Relaxed structures: Y2Co2In

In Y2Co2In, a fraction x of the In atoms was replaced by Ga. Every composition used one cell of 10 atoms with 2 of these sites, and the atoms and the lattice relaxed.

Y2Co2In (P4/mbm), spin-polarized, relaxed in r2SCAN (doubtful):
{"group": "P4/mbm", "cell": {"a": 7.445, "c": 3.718}, "sites": [["Co", "4h", 0.1076, 0.3924, 0.5], ["In", "2b", 0, 0, 0.5], ["Y", "4g", 0.1825, 0.6825, 0]]}

Y2Co2In (P4/mbm), spin-polarized, relaxed in HISS (doubtful):
{"group": "P4/mbm", "cell": {"a": 7.529, "c": 3.857}, "sites": [["Co", "4h", 0.1269, 0.3731, 0.5], ["In", "2b", 0, 0, 0.5], ["Y", "4g", 0.1693, 0.6693, 0]]}

Y4Co4InGa (P4/m), spin-polarized, relaxed in r2SCAN (doubtful):
{"group": "P4/m", "cell": {"a": 7.32, "c": 3.72}, "sites": [["Co", "4k", 0.1097, 0.3912, 0.5], ["Ga", "1b", 0, 0, 0.5], ["In", "1d", 0.5, 0.5, 0.5], ["Y", "4j", 0.1759, 0.692, 0]]}

Y4Co4InGa (P4/m), spin-polarized, relaxed in HISS (doubtful):
{"group": "P4/m", "cell": {"a": 7.441, "c": 3.817}, "sites": [["Co", "4k", 0.1119, 0.3405, 0.5], ["Ga", "1b", 0, 0, 0.5], ["In", "1d", 0.5, 0.5, 0.5], ["Y", "4j", 0.1744, 0.6508, 0]]}

Y4Co4InGa (P4/m), spin-polarized, relaxed in HSE06 (doubtful):
{"group": "P4/m", "cell": {"a": 7.428, "c": 3.794}, "sites": [["Co", "4k", 0.1116, 0.3389, 0.5], ["Ga", "1b", 0, 0, 0.5], ["In", "1d", 0.5, 0.5, 0.5], ["Y", "4j", 0.1738, 0.6509, 0]]}

Y2Co2Ga (P4/mbm), spin-polarized, relaxed in r2SCAN (doubtful):
{"group": "P4/mbm", "cell": {"a": 7.093, "c": 3.81}, "sites": [["Co", "4h", 0.1122, 0.3878, 0.5], ["Ga", "2b", 0, 0, 0.5], ["Y", "4g", 0.1845, 0.6845, 0]]}

Y2Co2Ga (P4/mbm), spin-polarized, relaxed in HISS (doubtful):
{"group": "P4/mbm", "cell": {"a": 7.275, "c": 3.898}, "sites": [["Co", "4h", 0.1286, 0.3714, 0.5], ["Ga", "2b", 0, 0, 0.5], ["Y", "4g", 0.1729, 0.6729, 0]]}
